Orthorhombic CdZn3Sn2O8 from first principles

The starting structure is that of CdIn2O4 (Fd-3m), with In replaced by equal parts of Zn and Sn and half of the Cd replaced by Zn in one ordered arrangement.

The geometry is from PBEsol (VASP, 520 eV cutoff) under symmetry constraints. Values from the machine-learned potential MACE-MPA-0 follow a separate relaxation.

Computing times, on virtual CPUs of a shared server
Method | k-points | One run
PBEsol (VASP) | 7×7×7 | 2.3 min on 8 CPUs
MACE-MPA-0 | n/a | under 1 s on 1 CPU
One run is the wall time to compute the 14-atom cell from scratch, at fixed geometry with those k-points, plus any analysis of its bands, orbitals and charges, which differs between methods.

Method | Band gap (eV) | Formation energy (eV/atom) | Volume per atom (Å³) | Bulk modulus (GPa)
PBEsol | 0.66 | −1.539 | 12.27 | n/a
MACE-MPA-0 | n/a | −1.613 | 12.74 | 135

In PBEsol the gap is direct; the valence edge is mainly O p and Zn d; the conduction edge is mainly O s, Zn s and Sn s.

At 0 K, MACE-MPA-0 finds no imaginary vibration at the zone centre.

The crystal is orthorhombic, Imm2 (No. 44), with a = 6.107 Å, b = 6.334 Å, c = 8.881 Å. Its sites are O 4d (0, 0.284, 0.353), 4c (0.232, 0, 0.126), 4d (0, 0.234, 0.892), 4c (0.276, 0, 0.632); Zn 2b (1/2, 0, 0.267), 4c (0.248, 0, 0.873); Cd 2a (0, 0, 0.480); Sn 4d (0, 0.250, 0.125). Cd has 4 O at 2.12 to 2.16 Å; Sn has 6 O at 2.04 to 2.13 Å.